Relaxed structures: In2GaP2As

In In2GaP2As, every In atom was replaced by Al or Sb. Each began in the structure of In2GaP2As, and the atoms and the lattice relaxed within its symmetry.

In2GaP2As (P3m1), relaxed in PBEsol (VASP):
{"group": "P3m1", "cell": {"a": 4.106, "c": 10.065}, "sites": [["As", "1c", "2/3", "1/3", 0.4043], ["Ga", "1b", "1/3", "2/3", 0.3269], ["In", "1a", 0, 0, 0.006], ["In", "1c", "2/3", "1/3", 0.666], ["P", "1a", 0, 0, 0.7537], ["P", "1b", "1/3", "2/3", 0.0931]]}

Al2GaP2As (P3m1), relaxed in PBE+D3(BJ) (CP2K):
{"group": "P3m1", "cell": {"a": 3.91, "c": 9.591}, "sites": [["Al", "1a", 0, 0, 0.0004], ["Al", "1c", "2/3", "1/3", 0.6744], ["As", "1c", "2/3", "1/3", 0.4183], ["Ga", "1b", "1/3", "2/3", 0.3248], ["P", "1a", 0, 0, 0.7536], ["P", "1b", "1/3", "2/3", 0.0785]]}

Sb2GaP2As (P3m1), unstable to distortion according to a learned potential, relaxed in PBEsol (VASP):
{"group": "P3m1", "cell": {"a": 3.846, "c": 12.864}, "sites": [["As", "1c", "2/3", "1/3", 0.383], ["Ga", "1b", "1/3", "2/3", 0.3167], ["P", "1a", 0, 0, 0.7548], ["P", "1b", "1/3", "2/3", 0.128], ["Sb", "1a", 0, 0, 0.0212], ["Sb", "1c", "2/3", "1/3", 0.6463]]}

Sb2GaP2As (P3m1), unstable to distortion according to a learned potential, relaxed in PBE (GPAW) (doubtful: it relaxed to a cell whose proportions differ from the given one's by over 8%):
{"group": "P3m1", "cell": {"a": 3.86, "c": 14.256}, "sites": [["As", "1c", "2/3", "1/3", 0.3734], ["Ga", "1b", "1/3", "2/3", 0.3072], ["P", "1a", 0, 0, 0.7521], ["P", "1b", "1/3", "2/3", 0.1301], ["Sb", "1a", 0, 0, 0.0333], ["Sb", "1c", "2/3", "1/3", 0.654]]}

Sb2GaP2As (P3m1), unstable to distortion according to a learned potential, relaxed in r2SCAN (VASP) (doubtful: it relaxed to a cell whose proportions differ from the given one's by over 8%):
{"group": "P3m1", "cell": {"a": 3.84, "c": 14.19}, "sites": [["As", "1c", "2/3", "1/3", 0.368], ["Ga", "1b", "1/3", "2/3", 0.31], ["P", "1a", 0, 0, 0.7491], ["P", "1b", "1/3", "2/3", 0.1344], ["Sb", "1a", 0, 0, 0.0374], ["Sb", "1c", "2/3", "1/3", 0.6512]]}

Sb2GaP2As (P3m1), unstable to distortion according to a learned potential, relaxed in PBE+D3(BJ) (CP2K):
{"group": "P3m1", "cell": {"a": 3.88, "c": 12.618}, "sites": [["As", "1c", "2/3", "1/3", 0.3868], ["Ga", "1b", "1/3", "2/3", 0.318], ["P", "1a", 0, 0, 0.7573], ["P", "1b", "1/3", "2/3", 0.1258], ["Sb", "1a", 0, 0, 0.0164], ["Sb", "1c", "2/3", "1/3", 0.6458]]}

Sb2GaP2As (P3m1), held on the lattice of In2GaP2As, relaxed in PBEsol (VASP):
{"group": "P3m1", "cell": {"a": 4.107, "c": 10.056}, "sites": [["As", "1c", "2/3", "1/3", 0.3902], ["Ga", "1b", "1/3", "2/3", 0.3473], ["P", "1a", 0, 0, 0.7283], ["P", "1b", "1/3", "2/3", 0.1189], ["Sb", "1a", 0, 0, 0.0157], ["Sb", "1c", "2/3", "1/3", 0.6496]]}

Sb2GaP2As (P3m1), held on the lattice of In2GaP2As, relaxed in PBE+D3(BJ) (CP2K):
{"group": "P3m1", "cell": {"a": 4.13, "c": 10.114}, "sites": [["As", "1c", "2/3", "1/3", 0.3919], ["Ga", "1b", "1/3", "2/3", 0.3467], ["P", "1a", 0, 0, 0.7284], ["P", "1b", "1/3", "2/3", 0.1181], ["Sb", "1a", 0, 0, 0.0136], ["Sb", "1c", "2/3", "1/3", 0.6512]]}
